CaCdHf2O6 (Imm2)

This crystal was built from CaTiO3 (Imma) by replacing 50% of the Ca by Sr in an ordered pattern, then replacing Ti by Hf, then replacing Sr by Cd.

How was it computed?
r2SCAN: meta-GGA DFT (our DFT code), gave the structure
G0W0@PBEsol: many-body GW (VASP), at the r2SCAN geometry
PBEsol: plane-wave DFT (our DFT code), relaxed for itself

Computing times, on virtual CPUs of a shared AMD EPYC server
Method | k-points | One run
r2SCAN (our DFT code) | 6×6×6 | 74 s on 1 CPU
PBEsol (our DFT code) | 6×6×6 | 45 s on 1 CPU
r2SCAN+D3(BJ)-ATM (our DFT code) | 6×6×6 | 47 s on 1 CPU
MS0 (VASP) | 6×6×6 | not given
DD-PBE0 (VASP) | 3×3×3 | not given
HSE06 (VASP) | 3×3×3 | not given
G0W0@PBEsol (VASP) | 3×3×3 | not given
evGW0@r2SCAN (VASP) | 3×3×3 | not given
G0W0+BSE (VASP) | 5×5×5 | not given
One run is the wall time to compute the 10-atom cell from scratch, at fixed geometry with those k-points, plus any analysis of its bands, orbitals and charges, which differs between methods. One run of DD-PBE0 (VASP) leaves out the run for its permittivity. Semilocal runs correct the energies, forces and stresses of HSE06 (VASP) for a coarse k-mesh, and a single run's time leaves them out. The time of a method with +BSE in its name includes its semilocal bands and screening, but not the run whose gap it borrows.

The G0W0@PBEsol gap is rough, as its basis and k-mesh aren't fully converged. A static permittivity above about 25 can be sensitive to the pseudopotential for Hf. Programs then differ by 10 to 40%, and two that agree can share an error.

Where are the atoms?
data_CaCdHf2O6
_symmetry_space_group_name_H-M 'Imm2'
_symmetry_Int_Tables_number 44
_cell_length_a 5.752
_cell_length_b 7.946
_cell_length_c 5.578
_cell_angle_alpha 90
_cell_angle_beta 90
_cell_angle_gamma 90
loop_
_atom_site_label
_atom_site_fract_x
_atom_site_fract_y
_atom_site_fract_z
O1 0 0 0.8695
O2 0 0.5 0.116
O3 0.2475 0.1836 0.2534
Cd1 0 0 0.4753
Ca1 0.5 0 0.0245
Hf1 0 0.2517 0.0005

What is known of its stability?
At 0 K, r2SCAN finds no imaginary vibration at the zone centre, though the machine-learned potential MACE-MPA-0 finds it unstable, with imaginary vibration in a supercell of 80 atoms (down to 92i cm⁻¹).

What does the calculation predict?
Band gap (eV): r2SCAN gives 3.45, G0W0@PBEsol gives 4.16, PBEsol gives 2.84
Formation energy (eV/atom): r2SCAN gives −3.185, PBEsol gives −2.959
Volume per atom (Å³): r2SCAN gives 12.75, PBEsol gives 12.63
Mean static permittivity: r2SCAN gives 33.6, PBEsol gives 36.1

In r2SCAN the valence edge is mainly O p. The self-consistent evGW0@r2SCAN in the program VASP gives a band gap of 4.54 eV. Excitons were added by the Bethe-Salpeter equation (G0W0+BSE, in VASP), on PBEsol bands moved rigidly to the gap of G0W0@PBEsol. The equation's k-mesh and limited bands can put its refractive index 5% off, or 10% near the absorption edge. Too narrow a borrowed gap puts the excitons too low by as much, and an index too high. In G0W0+BSE, the mean refractive index at 589 nm is 2.25.